Relaxed structures: LuScCu2O2Se2

In LuScCu2O2Se2, every Se atom was replaced by S or Te. Each began in the structure of LuScCu2O2Se2, and the atoms and the lattice relaxed within its symmetry.

LuScCu2O2Se2 (P4mm), relaxed in HSE06 (our DFT code):
{"group": "P4mm", "cell": {"a": 3.755, "c": 8.762}, "sites": [["Cu", "2c", 0, 0.5, 0.379], ["Lu", "1a", 0, 0, 0.9996], ["O", "2c", 0, 0.5, 0.8695], ["Sc", "1b", 0.5, 0.5, 0.7636], ["Se", "1a", 0, 0, 0.566], ["Se", "1b", 0.5, 0.5, 0.1839]]}

LuScCu2O2Se2 (P4mm), relaxed in PBEsol+U+D3(BJ)-ATM (our DFT code):
{"group": "P4mm", "cell": {"a": 3.689, "c": 8.52}, "sites": [["Cu", "2c", 0, 0.5, 0.379], ["Lu", "1a", 0, 0, 0.0035], ["O", "2c", 0, 0.5, 0.8694], ["Sc", "1b", 0.5, 0.5, 0.7572], ["Se", "1a", 0, 0, 0.5704], ["Se", "1b", 0.5, 0.5, 0.1822]]}

LuScCu2O2S2 (P4mm), unstable to distortion according to a learned potential, relaxed in r2SCAN (our DFT code):
{"group": "P4mm", "cell": {"a": 3.685, "c": 8.293}, "sites": [["Cu", "2c", 0, 0.5, 0.3792], ["Lu", "1a", 0, 0, 0.0103], ["O", "2c", 0, 0.5, 0.8698], ["S", "1a", 0, 0, 0.5575], ["S", "1b", 0.5, 0.5, 0.1907], ["Sc", "1b", 0.5, 0.5, 0.7533]]}

LuScCu2O2S2 (P4mm), unstable to distortion according to a learned potential, relaxed in PBEsol+U+D3(BJ)-ATM (our DFT code):
{"group": "P4mm", "cell": {"a": 3.634, "c": 8.117}, "sites": [["Cu", "2c", 0, 0.5, 0.3794], ["Lu", "1a", 0, 0, 0.0131], ["O", "2c", 0, 0.5, 0.8691], ["S", "1a", 0, 0, 0.5629], ["S", "1b", 0.5, 0.5, 0.1877], ["Sc", "1b", 0.5, 0.5, 0.7493]]}

LuScCu2O2Te2 (P4mm), relaxed in PBEsol (VASP):
{"group": "P4mm", "cell": {"a": 3.826, "c": 9.255}, "sites": [["Cu", "2c", 0, 0.5, 0.3783], ["Lu", "1a", 0, 0, 0.9881], ["O", "2c", 0, 0.5, 0.8701], ["Sc", "1b", 0.5, 0.5, 0.7712], ["Te", "1a", 0, 0, 0.5723], ["Te", "1b", 0.5, 0.5, 0.1816]]}

LuScCu2O2Te2 (P4mm), relaxed in PBEsol+U+D3(BJ)-ATM (our DFT code):
{"group": "P4mm", "cell": {"a": 3.791, "c": 9.128}, "sites": [["Cu", "2c", 0, 0.5, 0.3786], ["Lu", "1a", 0, 0, 0.9891], ["O", "2c", 0, 0.5, 0.8698], ["Sc", "1b", 0.5, 0.5, 0.7692], ["Te", "1a", 0, 0, 0.5752], ["Te", "1b", 0.5, 0.5, 0.1797]]}

LuScCu2O2Te2 (P4mm), held on the lattice of LuScCu2O2Se2, relaxed in HSE06 (our DFT code):
{"group": "P4mm", "cell": {"a": 3.755, "c": 8.761}, "sites": [["Cu", "2c", 0, 0.5, 0.3786], ["Lu", "1a", 0, 0, 0.9937], ["O", "2c", 0, 0.5, 0.8691], ["Sc", "1b", 0.5, 0.5, 0.7653], ["Te", "1a", 0, 0, 0.5777], ["Te", "1b", 0.5, 0.5, 0.1778]]}

LuScCu2O2Te2 (P4mm), held on the lattice of LuScCu2O2Se2, relaxed in PBEsol (VASP):
{"group": "P4mm", "cell": {"a": 3.723, "c": 8.601}, "sites": [["Cu", "2c", 0, 0.5, 0.3785], ["Lu", "1a", 0, 0, 0.9974], ["O", "2c", 0, 0.5, 0.8693], ["Sc", "1b", 0.5, 0.5, 0.7609], ["Te", "1a", 0, 0, 0.5795], ["Te", "1b", 0.5, 0.5, 0.1766]]}

LuScCu2O2Te2 (P4mm), held on the lattice of LuScCu2O2Se2, relaxed in r2SCAN (our DFT code):
{"group": "P4mm", "cell": {"a": 3.741, "c": 8.732}, "sites": [["Cu", "2c", 0, 0.5, 0.3784], ["Lu", "1a", 0, 0, 0.9948], ["O", "2c", 0, 0.5, 0.8698], ["Sc", "1b", 0.5, 0.5, 0.7634], ["Te", "1a", 0, 0, 0.5771], ["Te", "1b", 0.5, 0.5, 0.1784]]}

LuScCu2O2Te2 (P4mm), held on the lattice of LuScCu2O2Se2, relaxed in PBEsol+U+D3(BJ)-ATM (our DFT code):
{"group": "P4mm", "cell": {"a": 3.689, "c": 8.52}, "sites": [["Cu", "2c", 0, 0.5, 0.3788], ["Lu", "1a", 0, 0, 0.998], ["O", "2c", 0, 0.5, 0.8692], ["Sc", "1b", 0.5, 0.5, 0.7596], ["Te", "1a", 0, 0, 0.5813], ["Te", "1b", 0.5, 0.5, 0.1753]]}
